Relaxed structures: Bi2O2Se

In Bi2O2Se, one O atom in 10 was replaced by N, F or P. All runs used one cell of 25 atoms, in which the atoms and the lattice relaxed.

N substituting for O in Bi2O2Se (I4/mmm), 1 in 10, spin-polarized, relaxed in PBEsol (Quantum ESPRESSO):
{"group": "I-4", "cell": {"a": 8.685, "c": 12.179}, "sites": [["Bi", "4f", 0, 0.5, 0.1031], ["Bi", "8g", 0.0969, 0.7978, 0.8968], ["Bi", "8g", 0.0975, 0.8076, 0.603], ["N", "2b", 0, 0, 0.5], ["O", "2a", 0, 0, 0], ["O", "8g", 0.1004, 0.3056, 0.5001], ["O", "8g", 0.102, 0.2984, 0.0024], ["Se", "2d", 0, 0.5, 0.75], ["Se", "8g", 0.0961, 0.8034, 0.253]]}

F substituting for O in Bi2O2Se (I4/mmm), 1 in 10, relaxed in PBEsol (Quantum ESPRESSO):
{"group": "I-4", "cell": {"a": 8.659, "c": 12.306}, "sites": [["Bi", "4f", 0, 0.5, 0.6049], ["Bi", "8g", 0.1058, 0.1981, 0.3969], ["Bi", "8g", 0.1082, 0.2125, 0.1098], ["F", "2a", 0, 0, 0], ["O", "2b", 0, 0, 0.5], ["O", "8g", 0.0968, 0.699, 0.4979], ["O", "8g", 0.099, 0.705, 0.9997], ["Se", "2c", 0, 0.5, 0.25], ["Se", "8g", 0.1035, 0.2016, 0.7468]]}

P substituting for O in Bi2O2Se (I4/mmm), 1 in 10, spin-polarized, relaxed in PBEsol (Quantum ESPRESSO):
{"group": "I-4", "cell": {"a": 8.826, "c": 12.248}, "sites": [["Bi", "4f", 0, 0.5, 0.1035], ["Bi", "8g", 0.1022, 0.7976, 0.9008], ["Bi", "8g", 0.1221, 0.7866, 0.616], ["O", "2a", 0, 0, 0], ["O", "8g", 0.1025, 0.2966, 0.0016], ["O", "8g", 0.1041, 0.3141, 0.497], ["P", "2b", 0, 0, 0.5], ["Se", "2d", 0, 0.5, 0.75], ["Se", "8g", 0.0934, 0.8032, 0.2572]]}
